Computed properties of Ga6As (R-3m)

Ga6As was derived from B6P (R-3m) by replacing P by As, then replacing B by Ga.

Method
The geometry is from PBE (our DFT code, 420 eV cutoff) under symmetry constraints. Values from the machine-learned potential PET-OMAD-S follow a separate relaxation.

Computing times, on virtual CPUs of a shared Intel Xeon (Granite Rapids) server
Method | k-points | One run
PBE (our DFT code) | 5×5×5 | 2 min on 1 CPU
r2SCAN+SOC (our DFT code) | 5×5×5 | 7.2 min on 4 CPUs
HSE06 (our DFT code) | 3×3×3 | 4.8 min on 2 CPUs
PET-OMAD-S | n/a | under 1 s on 1 CPU
One run is the wall time to compute the 14-atom cell from scratch, at fixed geometry with those k-points, plus any analysis of its bands, orbitals and charges, which differs between methods.

The density of states is a broadened average over interpolated bands, and can be 20% or more from the value at the Fermi level itself.

Properties
Property | PBE | PET-OMAD-S
Formation energy (eV/atom) | 0.008 | 0.017
Volume per atom (Å³) | 24.14 | 23.29
Bulk modulus (GPa) | 43 | 44
Density of states within 0.4 eV of E_F (states/eV per atom) | 0.31 | n/a
Shear modulus (GPa) | 27 | 22
Debye temperature from elasticity (K) | 269 | 241
Highest phonon at Γ (cm⁻¹) | 270 | 275

It has no band gap in PBE, and the states at the Fermi level are mainly Ga p. Local-orbital BLYP in the program SIESTA disagrees on the volume per atom, giving 26.51 Å³.

Stability
At 0 K, PBE finds no imaginary vibration at the zone centre.

Structure
data_Ga6As
_symmetry_space_group_name_H-M 'R-3m'
_symmetry_Int_Tables_number 166
_cell_length_a 8.203
_cell_length_b 8.203
_cell_length_c 17.399
_cell_angle_alpha 90
_cell_angle_beta 90
_cell_angle_gamma 120
loop_
_atom_site_label
_atom_site_fract_x
_atom_site_fract_y
_atom_site_fract_z
Ga1 0.1741 0.3483 0.027
Ga2 0.2166 0.1083 0.1155
As1 0 0 0.4174